Relaxed structures: LaNiO2

In LaNiO2, every La atom was replaced by Y or Gd. Each began in the structure of LaNiO2, and the atoms and the lattice relaxed within its symmetry.

LaNiO2 (P4/mmm), spin-polarized, relaxed in PBEsol (our DFT code):
{"group": "P4/mmm", "cell": {"a": 3.882, "c": 3.357}, "sites": [["La", "1a", 0, 0, 0], ["Ni", "1d", 0.5, 0.5, 0.5], ["O", "2e", 0, 0.5, 0.5]]}

LaNiO2 (P4/mmm), spin-polarized, relaxed in AM05+U (VASP):
{"group": "P4/mmm", "cell": {"a": 3.885, "c": 3.352}, "sites": [["La", "1a", 0, 0, 0], ["Ni", "1d", 0.5, 0.5, 0.5], ["O", "2e", 0, 0.5, 0.5]]}

LaNiO2 (P4/mmm), spin-polarized, relaxed in mBEEF (VASP) (doubtful):
{"group": "P4/mmm", "cell": {"a": 3.958, "c": 3.358}, "sites": [["La", "1a", 0, 0, 0], ["Ni", "1d", 0.5, 0.5, 0.5], ["O", "2e", 0, 0.5, 0.5]]}

LaNiO2 (P4/mmm), spin-polarized, relaxed in LDA (CP2K):
{"group": "P4/mmm", "cell": {"a": 3.846, "c": 3.356}, "sites": [["La", "1a", 0, 0, 0], ["Ni", "1d", 0.5, 0.5, 0.5], ["O", "2e", 0, 0.5, 0.5]]}

YNiO2 (P4/mmm), spin-polarized, unstable to distortion according to a learned potential, relaxed in PBEsol (our DFT code):
{"group": "P4/mmm", "cell": {"a": 3.799, "c": 3.096}, "sites": [["Ni", "1d", 0.5, 0.5, 0.5], ["O", "2e", 0, 0.5, 0.5], ["Y", "1a", 0, 0, 0]]}

YNiO2 (P4/mmm), spin-polarized, unstable to distortion according to a learned potential, relaxed in AM05+U (VASP):
{"group": "P4/mmm", "cell": {"a": 3.801, "c": 3.095}, "sites": [["Ni", "1d", 0.5, 0.5, 0.5], ["O", "2e", 0, 0.5, 0.5], ["Y", "1a", 0, 0, 0]]}

YNiO2 (P4/mmm), spin-polarized, unstable to distortion according to a learned potential, relaxed in r2SCAN (VASP) (doubtful):
{"group": "P4/mmm", "cell": {"a": 3.851, "c": 3.113}, "sites": [["Ni", "1d", 0.5, 0.5, 0.5], ["O", "2e", 0, 0.5, 0.5], ["Y", "1a", 0, 0, 0]]}

YNiO2 (P4/mmm), spin-polarized, unstable to distortion according to a learned potential, relaxed in mBEEF (VASP) (doubtful):
{"group": "P4/mmm", "cell": {"a": 3.868, "c": 3.13}, "sites": [["Ni", "1d", 0.5, 0.5, 0.5], ["O", "2e", 0, 0.5, 0.5], ["Y", "1a", 0, 0, 0]]}

YNiO2 (P4/mmm), spin-polarized, unstable to distortion according to a learned potential, relaxed in HSE06 (our DFT code) (doubtful):
{"group": "P4/mmm", "cell": {"a": 3.865, "c": 3.102}, "sites": [["Ni", "1d", 0.5, 0.5, 0.5], ["O", "2e", 0, 0.5, 0.5], ["Y", "1a", 0, 0, 0]]}

YNiO2 (P4/mmm), spin-polarized, unstable to distortion according to a learned potential, relaxed in HISS (our DFT code) (doubtful):
{"group": "P4/mmm", "cell": {"a": 3.87, "c": 3.085}, "sites": [["Ni", "1d", 0.5, 0.5, 0.5], ["O", "2e", 0, 0.5, 0.5], ["Y", "1a", 0, 0, 0]]}

YNiO2 (P4/mmm), spin-polarized, unstable to distortion according to a learned potential, relaxed in LDA (CP2K):
{"group": "P4/mmm", "cell": {"a": 3.756, "c": 3.053}, "sites": [["Ni", "1d", 0.5, 0.5, 0.5], ["O", "2e", 0, 0.5, 0.5], ["Y", "1a", 0, 0, 0]]}

GdNiO2 (P4/mmm), spin-polarized, unstable to distortion according to a learned potential, relaxed in AM05+U (VASP):
{"group": "P4/mmm", "cell": {"a": 3.826, "c": 3.164}, "sites": [["Gd", "1a", 0, 0, 0], ["Ni", "1d", 0.5, 0.5, 0.5], ["O", "2e", 0, 0.5, 0.5]]}

GdNiO2 (P4/mmm), spin-polarized, unstable to distortion according to a learned potential, relaxed in r2SCAN (VASP):
{"group": "P4/mmm", "cell": {"a": 3.876, "c": 3.168}, "sites": [["Gd", "1a", 0, 0, 0], ["Ni", "1d", 0.5, 0.5, 0.5], ["O", "2e", 0, 0.5, 0.5]]}

GdNiO2 (P4/mmm), spin-polarized, unstable to distortion according to a learned potential, relaxed in mBEEF (VASP):
{"group": "P4/mmm", "cell": {"a": 3.888, "c": 3.169}, "sites": [["Gd", "1a", 0, 0, 0], ["Ni", "1d", 0.5, 0.5, 0.5], ["O", "2e", 0, 0.5, 0.5]]}

GdNiO2 (P4/mmm), spin-polarized, unstable to distortion according to a learned potential, relaxed in HSE06 (our DFT code):
{"group": "P4/mmm", "cell": {"a": 3.892, "c": 3.162}, "sites": [["Gd", "1a", 0, 0, 0], ["Ni", "1d", 0.5, 0.5, 0.5], ["O", "2e", 0, 0.5, 0.5]]}

GdNiO2 (P4/mmm), spin-polarized, unstable to distortion according to a learned potential, relaxed in HISS (our DFT code):
{"group": "P4/mmm", "cell": {"a": 3.9, "c": 3.143}, "sites": [["Gd", "1a", 0, 0, 0], ["Ni", "1d", 0.5, 0.5, 0.5], ["O", "2e", 0, 0.5, 0.5]]}

YNiO2 (P4/mmm), held on the lattice of LaNiO2, spin-polarized, relaxed in PBEsol (our DFT code):
{"group": "P4/mmm", "cell": {"a": 3.882, "c": 3.357}, "sites": [["Ni", "1d", 0.5, 0.5, 0.5], ["O", "2e", 0, 0.5, 0.5], ["Y", "1a", 0, 0, 0]]}

YNiO2 (P4/mmm), held on the lattice of LaNiO2, spin-polarized, relaxed in AM05+U (VASP):
{"group": "P4/mmm", "cell": {"a": 3.885, "c": 3.352}, "sites": [["Ni", "1d", 0.5, 0.5, 0.5], ["O", "2e", 0, 0.5, 0.5], ["Y", "1a", 0, 0, 0]]}

YNiO2 (P4/mmm), held on the lattice of LaNiO2, spin-polarized, relaxed in r2SCAN (VASP) (doubtful):
{"group": "P4/mmm", "cell": {"a": 3.949, "c": 3.366}, "sites": [["Ni", "1d", 0.5, 0.5, 0.5], ["O", "2e", 0, 0.5, 0.5], ["Y", "1a", 0, 0, 0]]}

YNiO2 (P4/mmm), held on the lattice of LaNiO2, spin-polarized, relaxed in mBEEF (VASP) (doubtful):
{"group": "P4/mmm", "cell": {"a": 3.958, "c": 3.358}, "sites": [["Ni", "1d", 0.5, 0.5, 0.5], ["O", "2e", 0, 0.5, 0.5], ["Y", "1a", 0, 0, 0]]}

YNiO2 (P4/mmm), held on the lattice of LaNiO2, spin-polarized, relaxed in HSE06 (our DFT code) (doubtful):
{"group": "P4/mmm", "cell": {"a": 3.974, "c": 3.332}, "sites": [["Ni", "1d", 0.5, 0.5, 0.5], ["O", "2e", 0, 0.5, 0.5], ["Y", "1a", 0, 0, 0]]}

YNiO2 (P4/mmm), held on the lattice of LaNiO2, spin-polarized, relaxed in HISS (our DFT code) (doubtful):
{"group": "P4/mmm", "cell": {"a": 3.981, "c": 3.315}, "sites": [["Ni", "1d", 0.5, 0.5, 0.5], ["O", "2e", 0, 0.5, 0.5], ["Y", "1a", 0, 0, 0]]}
